Relaxed structures: Sc3Sb2Se

A uniaxial stress strained Sc3Sb2Se along [100]. Positive strain is tensile. Indices refer to the conventional cell of the ordered crystal (Immm). On the cubic axes of the simpler crystal in which Se and Sb aren't told apart, [100] is of the type <110>. The atoms and the rest of the lattice relaxed, so that the only stress is the imposed one.

Sc3Sb2Se (Immm), -1.2% uniaxial strain along [100], relaxed in r2SCAN:
{"group": "Immm", "cell": {"a": 4.0, "b": 5.776, "c": 12.28}, "sites": [["Sb", "4j", 0, 0.5, 0.3308], ["Sc", "2a", 0, 0, 0], ["Sc", "4i", 0, 0, 0.3409], ["Se", "2d", 0, 0.5, 0]]}

Sc3Sb2Se (Immm), -1.2% uniaxial strain along [100], relaxed in PBEsol:
{"group": "Immm", "cell": {"a": 3.941, "b": 5.7, "c": 12.146}, "sites": [["Sb", "4j", 0, 0.5, 0.3298], ["Sc", "2a", 0, 0, 0], ["Sc", "4i", 0, 0, 0.3432], ["Se", "2d", 0, 0.5, 0]]}

Sc3Sb2Se (Immm), -1.2% uniaxial strain along [100], relaxed in r2SCAN+SOC:
{"group": "Immm", "cell": {"a": 4.0, "b": 5.775, "c": 12.276}, "sites": [["Sb", "4j", 0, 0.5, 0.3309], ["Sc", "2a", 0, 0, 0], ["Sc", "4i", 0, 0, 0.3409], ["Se", "2d", 0, 0.5, 0]]}

Sc3Sb2Se (Immm), -1.2% uniaxial strain along [100], relaxed in HSE06:
{"group": "Immm", "cell": {"a": 3.99, "b": 5.757, "c": 12.23}, "sites": [["Sb", "4j", 0, 0.5, 0.3307], ["Sc", "2a", 0, 0, 0], ["Sc", "4i", 0, 0, 0.341], ["Se", "2d", 0, 0.5, 0]]}

Sc3Sb2Se (Immm), -2.4% uniaxial strain along [100], relaxed in r2SCAN:
{"group": "Immm", "cell": {"a": 3.951, "b": 5.781, "c": 12.35}, "sites": [["Sb", "4j", 0, 0.5, 0.3307], ["Sc", "2a", 0, 0, 0], ["Sc", "4i", 0, 0, 0.3412], ["Se", "2d", 0, 0.5, 0]]}

Sc3Sb2Se (Immm), -2.4% uniaxial strain along [100], relaxed in PBEsol:
{"group": "Immm", "cell": {"a": 3.893, "b": 5.704, "c": 12.226}, "sites": [["Sb", "4j", 0, 0.5, 0.3297], ["Sc", "2a", 0, 0, 0], ["Sc", "4i", 0, 0, 0.3436], ["Se", "2d", 0, 0.5, 0]]}

Sc3Sb2Se (Immm), -2.4% uniaxial strain along [100], relaxed in r2SCAN+SOC:
{"group": "Immm", "cell": {"a": 3.951, "b": 5.78, "c": 12.347}, "sites": [["Sb", "4j", 0, 0.5, 0.3307], ["Sc", "2a", 0, 0, 0], ["Sc", "4i", 0, 0, 0.3412], ["Se", "2d", 0, 0.5, 0]]}

Sc3Sb2Se (Immm), -2.4% uniaxial strain along [100], relaxed in HSE06:
{"group": "Immm", "cell": {"a": 3.942, "b": 5.763, "c": 12.299}, "sites": [["Sb", "4j", 0, 0.5, 0.3306], ["Sc", "2a", 0, 0, 0], ["Sc", "4i", 0, 0, 0.3413], ["Se", "2d", 0, 0.5, 0]]}

Sc3Sb2Se (Immm), -3.6% uniaxial strain along [100], relaxed in r2SCAN:
{"group": "Immm", "cell": {"a": 3.903, "b": 5.786, "c": 12.423}, "sites": [["Sb", "4j", 0, 0.5, 0.3306], ["Sc", "2a", 0, 0, 0], ["Sc", "4i", 0, 0, 0.3416], ["Se", "2d", 0, 0.5, 0]]}

Sc3Sb2Se (Immm), -3.6% uniaxial strain along [100], relaxed in PBEsol:
{"group": "Immm", "cell": {"a": 3.845, "b": 5.708, "c": 12.307}, "sites": [["Sb", "4j", 0, 0.5, 0.3295], ["Sc", "2a", 0, 0, 0], ["Sc", "4i", 0, 0, 0.3438], ["Se", "2d", 0, 0.5, 0]]}

Sc3Sb2Se (Immm), -3.6% uniaxial strain along [100], relaxed in r2SCAN+SOC:
{"group": "Immm", "cell": {"a": 3.903, "b": 5.785, "c": 12.42}, "sites": [["Sb", "4j", 0, 0.5, 0.3306], ["Sc", "2a", 0, 0, 0], ["Sc", "4i", 0, 0, 0.3416], ["Se", "2d", 0, 0.5, 0]]}

Sc3Sb2Se (Immm), -3.6% uniaxial strain along [100], relaxed in HSE06:
{"group": "Immm", "cell": {"a": 3.893, "b": 5.769, "c": 12.371}, "sites": [["Sb", "4j", 0, 0.5, 0.3305], ["Sc", "2a", 0, 0, 0], ["Sc", "4i", 0, 0, 0.3416], ["Se", "2d", 0, 0.5, 0]]}

Sc3Sb2Se (Immm), -3.6% uniaxial strain along [100], other dimensions held, relaxed in r2SCAN:
{"group": "Immm", "cell": {"a": 3.903, "b": 5.77, "c": 12.213}, "sites": [["Sb", "4j", 0, 0.5, 0.3304], ["Sc", "2a", 0, 0, 0], ["Sc", "4i", 0, 0, 0.342], ["Se", "2d", 0, 0.5, 0]]}

Sc3Sb2Se (Immm), -3.6% uniaxial strain along [100], other dimensions held, relaxed in PBEsol:
{"group": "Immm", "cell": {"a": 3.845, "b": 5.696, "c": 12.068}, "sites": [["Sb", "4j", 0, 0.5, 0.3293], ["Sc", "2a", 0, 0, 0], ["Sc", "4i", 0, 0, 0.3441], ["Se", "2d", 0, 0.5, 0]]}

Sc3Sb2Se (Immm), -3.6% uniaxial strain along [100], other dimensions held, relaxed in r2SCAN+SOC:
{"group": "Immm", "cell": {"a": 3.903, "b": 5.769, "c": 12.208}, "sites": [["Sb", "4j", 0, 0.5, 0.3304], ["Sc", "2a", 0, 0, 0], ["Sc", "4i", 0, 0, 0.342], ["Se", "2d", 0, 0.5, 0]]}

Sc3Sb2Se (Immm), -3.6% uniaxial strain along [100], other dimensions held, relaxed in HSE06:
{"group": "Immm", "cell": {"a": 3.893, "b": 5.75, "c": 12.164}, "sites": [["Sb", "4j", 0, 0.5, 0.3302], ["Sc", "2a", 0, 0, 0], ["Sc", "4i", 0, 0, 0.342], ["Se", "2d", 0, 0.5, 0]]}
